Relaxed structures: ZnO

Films of ZnO with (001) faces were cut to different thicknesses. Each has the bulk's composition, and bare surfaces. The in-plane lattice was held at the bulk's, and all atoms relaxed.

The (001) surface of ZnO (Fm-3m), 14.9 Å film, relaxed in PBEsol (Quantum ESPRESSO):
14
Lattice="3.0174 0 0 0 3.0174 0 0 0 25.7957" pbc="T T F"
O 0 0 6.468
Zn 1.509 1.509 6.522
Zn 0 0 8.609
O 1.509 1.509 8.628
O 0 0 10.756
Zn 1.509 1.509 10.761
Zn 0 0 12.898
O 1.509 1.509 12.898
O 0 0 15.04
Zn 1.509 1.509 15.035
Zn 0 0 17.187
O 1.509 1.509 17.168
O 0 0 19.327
Zn 1.509 1.509 19.273

The (001) surface of ZnO (Fm-3m), 19.2 Å film, relaxed in PBEsol (Quantum ESPRESSO):
18
Lattice="3.0174 0 0 0 3.0174 0 0 0 30.0609" pbc="T T F"
O 0 0 6.467
Zn 1.509 1.509 6.52
Zn 0 0 8.607
O 1.509 1.509 8.626
O 0 0 10.753
Zn 1.509 1.509 10.757
Zn 0 0 12.893
O 1.509 1.509 12.894
O 0 0 15.03
Zn 1.509 1.509 15.03
Zn 0 0 17.168
O 1.509 1.509 17.167
O 0 0 19.308
Zn 1.509 1.509 19.304
O 1.509 1.509 21.435
Zn 0 0 21.454
Zn 1.509 1.509 23.541
O 0 0 23.594
